Relaxed structures: PbReF6

One point defect at a time was put into PbReF6: F interstitial; Re interstitial. The perfect cell has 32 atoms. Its lattice was held, and the atoms relaxed.

PbReF6 (R-3), spin-polarized, relaxed in r2SCAN:
{"group": "R-3", "cell": {"a": 5.396, "c": 15.817}, "sites": [["F", "18f", 0.0167, 0.7165, 0.4264], ["Pb", "3a", 0, 0, 0], ["Re", "3b", 0, 0, 0.5]]}

PbReF6 (R-3), spin-polarized, relaxed in r2SCAN+rVV10:
{"group": "R-3", "cell": {"a": 5.25, "c": 15.732}, "sites": [["F", "18f", 0.0177, 0.3875, 0.0923], ["Pb", "3a", 0, 0, 0], ["Re", "3b", 0, 0, 0.5]]}

A neutral F interstitial in PbReF6 (R-3), 32-atom cell, spin-polarized, relaxed in r2SCAN:
{"group": "R3", "cell": {"a": 10.792, "c": 15.817}, "sites": [["F", "3a", 0, 0, 0.6612], ["F", "9b", 0.0028, 0.5982, 0.4347], ["F", "9b", 0.0109, 0.335, 0.6009], ["F", "9b", 0.0156, 0.2005, 0.1212], ["F", "9b", 0.0359, 0.1644, 0.3803], ["F", "9b", 0.0412, 0.8626, 0.922], ["F", "9b", 0.1455, 0.4508, 0.4517], ["F", "9b", 0.1636, 0.1309, 0.5117], ["F", "9b", 0.166, 0.7045, 0.9177], ["Pb", "3a", 0, 0, 0.0317], ["Pb", "9b", 0.167, 0.7656, 0.3241], ["Re", "3a", 0, 0, 0.4452], ["Re", "9b", 0.0054, 0.47, 0.5203]]}

A neutral F interstitial in PbReF6 (R-3), 32-atom cell, spin-polarized, relaxed in PBEsol:
{"group": "R3", "cell": {"a": 11.45, "c": 15.382}, "sites": [["F", "3a", 0, 0, 0.6688], ["F", "9b", 0.0348, 0.8693, 0.9182], ["F", "9b", 0.037, 0.6202, 0.4265], ["F", "9b", 0.0388, 0.3398, 0.942], ["F", "9b", 0.0549, 0.1594, 0.3757], ["F", "9b", 0.1079, 0.6818, 0.9151], ["F", "9b", 0.1212, 0.4374, 0.4575], ["F", "9b", 0.1602, 0.1067, 0.5116], ["F", "9b", 0.174, 0.4798, 0.7914], ["Pb", "3a", 0, 0, 0.0298], ["Pb", "9b", 0.1969, 0.7887, 0.3249], ["Re", "3a", 0, 0, 0.4424], ["Re", "9b", 0.0119, 0.4954, 0.5209]]}

A neutral F interstitial in PbReF6 (R-3), 32-atom cell, spin-polarized, relaxed in r2SCAN+rVV10:
{"group": "R3", "cell": {"a": 10.5, "c": 15.732}, "sites": [["F", "3a", 0, 0, 0.6572], ["F", "9b", 0.0052, 0.3602, 0.2691], ["F", "9b", 0.0297, 0.1669, 0.3795], ["F", "9b", 0.031, 0.2226, 0.1201], ["F", "9b", 0.0416, 0.8591, 0.9265], ["F", "9b", 0.0807, 0.7406, 0.7672], ["F", "9b", 0.1617, 0.4566, 0.454], ["F", "9b", 0.166, 0.1415, 0.5099], ["F", "9b", 0.1836, 0.7107, 0.9144], ["Pb", "3a", 0, 0, 0.0382], ["Pb", "9b", 0.156, 0.7568, 0.3224], ["Re", "3a", 0, 0, 0.4443], ["Re", "9b", 0.0082, 0.4623, 0.521]]}

A neutral Re interstitial in PbReF6 (R-3), 32-atom cell, spin-polarized, relaxed in r2SCAN (doubtful):
33
Lattice="0 6.2306 5.2722 -5.3959 -3.1153 5.2722 5.3959 -3.1153 5.2722" pbc="T T T"
F -1.387 -0.072 3.566
F 1.508 -1.587 3.684
F 0.562 2.183 3.998
Pb 2.519 1.351 5.089
Pb -2.678 1.48 5.178
Pb -5.111 -2.642 5.33
F -2.552 -1.169 5.856
F -3.118 -3.764 6.41
F 2.496 -3.216 6.527
F -0.554 4.827 6.627
F 1.934 2.971 6.825
F 4.43 -0.96 6.851
F -4.058 0.529 6.943
F 1.117 -0.423 7.021
F -1.045 1.085 6.978
Re -1.708 -1.976 7.352
Re -2.182 4.764 7.733
Re 5.145 0.405 8.056
Re -0.449 -0.367 8.152
F -1.339 -3.549 8.647
F 1.538 -4.553 8.763
F -1.452 3.401 8.935
F 3.566 0.301 9.185
F 0.711 1.206 9.209
F -4.783 1.753 9.207
F 3.728 3.194 9.153
F 0.427 -1.471 9.537
F -1.744 0.191 9.584
Pb 0.373 2.974 10.511
F 2.381 0.283 11.865
F -0.806 1.143 11.909
F -1.118 -1.465 12.111
Re -2.398 1.168 13.007

A neutral Re interstitial in PbReF6 (R-3), 32-atom cell, spin-polarized, relaxed in PBEsol:
33
Lattice="0 6.6106 5.1274 -5.7249 -3.3053 5.1274 5.7249 -3.3053 5.1274" pbc="T T T"
F -1.909 -0.074 3.478
F 1.897 -1.669 3.721
F 0.695 2.188 3.697
Pb -5.307 -3.048 5.204
F -2.817 -1.17 5.878
F 2.365 -3.647 6.304
F -3.165 -3.867 6.368
F 5.097 -1.107 6.356
F -0.801 5.26 6.543
F 2.383 3.362 6.741
F 0.981 -0.42 6.773
F -1.226 1.026 6.762
F -4.296 0.739 6.886
Re -1.799 -1.988 7.239
Re -2.481 5.021 7.523
Re 5.484 0.235 7.738
Re -0.522 -0.364 7.932
F -1.318 -3.6 8.425
F 1.565 -5.098 8.52
F 3.823 -0.2 8.653
F -1.618 3.766 8.746
F 0.55 1.413 8.876
F 4.225 3.583 8.913
F -5.445 1.52 9.122
F 0.503 -1.336 9.279
F -1.779 0.273 9.351
Pb -2.983 -1.65 10.004
Pb 0.317 3.215 10.138
Pb 2.788 -1.784 10.201
F 2.685 0.234 11.507
F -0.793 1.416 11.562
F -1.177 -1.786 11.745
Re -2.338 1.43 12.734

A neutral Re interstitial in PbReF6 (R-3), 32-atom cell, spin-polarized, relaxed in r2SCAN+rVV10 (doubtful):
33
Lattice="0 6.0623 5.244 -5.2501 -3.0311 5.244 5.2501 -3.0311 5.244" pbc="T T T"
F -1.192 -0.136 3.544
F 1.426 -1.444 3.591
F 0.488 2.153 4.091
Pb 2.409 1.21 5.105
Pb -5.003 -2.511 5.336
F -2.444 -1.167 5.746
F 2.537 -3.088 6.489
F -0.486 4.578 6.546
F 1.816 2.851 6.786
F 4.179 -0.929 6.927
F -3.954 0.429 6.882
F -0.997 1.109 6.913
F 1.14 -0.403 7.021
Re -1.667 -1.962 7.287
Re -2.086 4.589 7.69
Re -0.464 -0.331 8.127
Re 4.996 0.438 8.056
F -1.242 -3.477 8.626
F 1.495 -4.349 8.722
F -1.436 3.19 8.89
F -4.566 1.817 9.099
F 3.563 3.107 9.115
F 3.445 0.433 9.221
F 0.733 1.153 9.193
F 0.328 -1.456 9.548
F -1.781 0.207 9.523
Pb 2.643 -1.598 10.334
Pb 0.414 2.95 10.473
F -3.016 2.34 11.459
F 2.225 0.251 11.805
F -0.711 1.102 11.831
F -1.093 -1.38 12.037
Re -2.334 1.137 12.887
